Trigonal NiCuMg from first principles

This crystal was derived from NiCuIn (P3m1; itself made from Cu by substitution) by replacing In by Mg.

Structure relaxed by PBEsol in a DFT program. Relaxed separately: the machine-learned potential SevenNet-0.

Computing times, on virtual CPUs of a shared Intel Xeon (Granite Rapids) server
Method | k-points | One run
PBEsol | 14×14×3 | 2.1 min on 1 CPU
r2SCAN | 14×14×3 | 1.9 min on 2 CPUs
SevenNet-0 | n/a | under 1 s on 1 CPU
One run is the wall time to compute the 6-atom cell from scratch, at fixed geometry with those k-points, plus any analysis of its bands, orbitals and charges, which differs between methods.

The density of states is a broadened average over interpolated bands, and can be 20% or more from the value at the Fermi level itself. The properties listed below are for a state with no moment on Ni.

data_NiCuMg
_symmetry_space_group_name_H-M 'P3m1'
_symmetry_Int_Tables_number 156
_cell_length_a 2.706
_cell_length_b 2.706
_cell_length_c 12.32
_cell_angle_alpha 90
_cell_angle_beta 90
_cell_angle_gamma 120
loop_
_atom_site_label
_atom_site_fract_x
_atom_site_fract_y
_atom_site_fract_z
Ni1 0.6667 0.3333 0.577
Ni2 0.6667 0.3333 0.9138
Cu1 0.6667 0.3333 0.2617
Cu2 0.3333 0.6667 0.4213
Mg1 0.3333 0.6667 0.082
Mg2 0.3333 0.6667 0.7443

At 0 K, SevenNet-0 finds no imaginary vibration in a supercell of 24 atoms. In PBEsol it is unstable against its elements.

Formation energy (eV/atom): PBEsol gives 0.129, SevenNet-0 gives 0.069
Volume per atom (Å³): PBEsol gives 13.02, SevenNet-0 gives 13.71
Bulk modulus (GPa): SevenNet-0 gives 106
Density of states at E_F (states/eV per atom): PBEsol gives 0.63

It has no band gap in PBEsol, and the states at the Fermi level are mainly Ni d.